Computed properties of Fe4CoPt3B4 (Amm2)

This crystal was derived from Co5Ni3B4 (Amm2; itself made from Co2B by substitution) by replacing 80% of the Co by Fe in an ordered pattern, then replacing Ni by Pt.

How was it computed?
The geometry is from r2SCAN (VASP, 520 eV cutoff) under symmetry constraints. Values from PBEsol (VASP) and the machine-learned potential PET-OMat-S follow a separate relaxation.

Computing times, on virtual CPUs of a shared Intel Xeon server
Method | k-points | One run
r2SCAN (VASP) | 4×8×8 | not given
r2SCAN (GPAW) | 4×8×8 | 12 min on 8 CPUs
PBEsol (VASP) | 4×8×8 | not given
PET-OMat-S | n/a | under 1 s on 1 CPU
PBEsol+DMFT (w2dynamics) | 10×10×4 | not given
One run is the wall time to compute the 12-atom cell from scratch, at fixed geometry with those k-points, plus any analysis of its bands, orbitals and charges, which differs between methods. DMFT's k-points and times are for primitive cells, which can have fewer atoms, and one run covers its bands and all the iterations of its loop.

r2SCAN tends to overstate a metal's moments. The density of states is a broadened average over interpolated bands, and can be 20% or more from the value at the Fermi level itself. Bulk Fe4CoPt3B4 was computed with parallel spins. At its relaxed geometry under PBEsol, one antiparallel start ends about 90 meV per magnetic atom higher, and no other order was tried.

Where are the atoms?
The crystal is orthorhombic (Amm2). Its primitive cell in POSCAR format:
Fe4CoPt3B4
1.0
7.6181 0 0
0 2.2158 3.7149
0 -2.2158 3.7149
B Fe Co Pt
4 4 1 3
Direct
0.7492 0.2888 0.718
0.7492 0.718 0.2888
0.2508 0.718 0.2888
0.2508 0.2888 0.718
0.34 0.7576 0.7576
0.66 0.7576 0.7576
0.5 0.4194 0.4194
0 0.9103 0.9103
0 0.581 0.581
0.5 0.0795 0.0795
0.8293 0.2405 0.2405
0.1707 0.2405 0.2405

What does the calculation predict?
Property | Method and value
Formation energy (eV/atom) | r2SCAN gives −0.121, PBEsol gives −0.180, PET-OMat-S gives −0.121
Spin moment per atom (μB) | r2SCAN gives 1.00, PBEsol gives 0.82
Volume per atom (Å³) | r2SCAN gives 10.45, PBEsol gives 10.12, PET-OMat-S gives 10.48
Density of states within 0.4 eV of E_F (states/eV per atom) | r2SCAN gives 0.49, PBEsol gives 0.71

It has no band gap in r2SCAN, and the states at the Fermi level are mainly Fe d and Pt d. Dynamical mean-field theory (PBEsol+DMFT in w2dynamics; U = 7.3 eV and J = 0.88 eV on Co d; U = 6.6 eV and J = 0.82 eV on Fe d) describes the paramagnet at 600 K. Such results depend on U and J. The paramagnet is a bad metal, in which d electrons of Fe scatter too strongly to form quasiparticles, so it has no mass enhancement. It has unscreened d moments of up to 2.3 μB.

What is known of its stability?
At 0 K, PET-OMat-S finds a vibration that is very soft or unstable.